Orthorhombic Hf5ZrMnCd5 from first principles

Hf5ZrMnCd5 was built from Zr6MnZn5 (Immm) by replacing 83.3% of the Zr by Hf in an ordered pattern, then replacing Zn by Cd.

Method
Our DFT code relaxed the cell in r2SCAN, with our DFT code's soft PAW datasets, plane waves to 500 eV, Gaussian smearing of 0.1 eV. That geometry also served for the hybrid HSE06 (our DFT code). A copy was also relaxed with PBEsol (our DFT code).

Computing times, on virtual CPUs of a shared Intel Xeon server
Method | k-points | One run
r2SCAN (our DFT code) | 7×7×7 | 3 min on 4 CPUs
r2SCAN (VASP) | 7×7×7 | not given
PBEsol (our DFT code) | 7×7×7 | 2.3 min on 4 CPUs
r2SCAN (our DFT code, second run) | 7×7×7 | 3.5 min on 2 CPUs
HSE06 (our DFT code) | 7×7×7 | 4.5 min on 16 CPUs
One run is the wall time to compute the 12-atom cell from scratch, at fixed geometry with those k-points, plus any analysis of its bands, orbitals and charges, which differs between methods.

The properties listed below are for a state with no moment on Mn. The formation energy's elemental references include antiferromagnetic fcc Mn. HSE06 tends to make a metal's bands too wide and its moments too large, so a GGA is often nearer to measurement. The density of states is a broadened average over interpolated bands, and can be 20% or more from the value at the Fermi level itself.

Properties
Method | Formation energy (eV/atom) | Volume per atom (Å³) | Density of states within 0.4 eV of E_F (states/eV per atom)
r2SCAN | 0.015 | 20.14 | 0.55
HSE06 | n/a | n/a | 0.42
PBEsol | −0.031 | 19.65 | 0.62

It has no band gap in r2SCAN. It has none in HSE06 either. The machine-learned potential SevenNet-0 has no result, as it relaxes the crystal to another structure.

Structure
The crystal is orthorhombic, Imm2 (No. 44), with a = 4.823 Å, b = 14.356 Å, c = 6.982 Å. Its sites are Mn 2b (0, 1/2, 0.492); Cd 2b (0, 1/2, 0.006), 4d (0, 0.1875, 0.998), 4d (0, 0.1659, 0.502); Hf 2a (0, 0, 0.779), 4d (0, 0.3503, 0.725), 4d (0, 0.3474, 0.273); Zr 2a (0, 0, 0.227).